HfZr4Al (Amm2)

HfZr4Al was derived from Ti5Al (P-62m) by replacing Ti by Hf, then replacing 80% of the Hf by Zr in an ordered pattern.

Method
VASP relaxed the cell in r2SCAN, with PBE PAW potentials (Al, Zr_sv, Hf_pv), a 450 eV cutoff, Gaussian smearing of 0.1 eV. A copy was also relaxed with PBEsol (VASP), the machine-learned potential PET-OMAD-S and rMS-RPBEl (VASP).

Computing times, on virtual CPUs of a shared Intel Xeon server
Method | k-points | One run
r2SCAN (VASP) | 9×9×8 | not given
r2SCAN (GPAW) | 9×9×8 | 5.2 min on 8 CPUs
PBEsol (VASP) | 9×9×8 | not given
LAK (VASP) | 9×9×8 | not given
rMS-RPBEl (VASP) | 9×9×8 | not given
PET-OMAD-S | n/a | under 1 s on 1 CPU
One run is the wall time to compute the 6-atom cell from scratch, at fixed geometry with those k-points, plus any analysis of its bands, orbitals and charges, which differs between methods.

rMS-RPBEl is a regularised meta-GGA “made simple”, meant for molecules on metals. The density of states is a broadened average over interpolated bands, and can be 20% or more from the value at the Fermi level itself.

Structure
The crystal is orthorhombic, Amm2 (No. 38), with a = 5.045 Å, b = 9.529 Å, c = 5.464 Å. Its sites are Al 2a (0, 0, 0.997); Zr 4d (0, 0.335, 0.004), 4e (1/2, 0.158, 0.157); Hf 2b (1/2, 0, 0.680).

Stability
At 0 K, PET-OMAD-S finds no imaginary vibration in a supercell of 48 atoms.

Properties
Property | r2SCAN | PBEsol | PET-OMAD-S | rMS-RPBEl
Formation energy (eV/atom) | −0.144 | −0.139 | −0.150 | −0.136
Volume per atom (Å³) | 21.89 | 21.15 | 21.12 | 21.90
Bulk modulus (GPa) | n/a | n/a | 97 | n/a
Density of states within 0.4 eV of E_F (states/eV per atom) | 0.83 | 0.94 | n/a | 0.91

It has no band gap in r2SCAN, and the states at the Fermi level are mainly Zr d.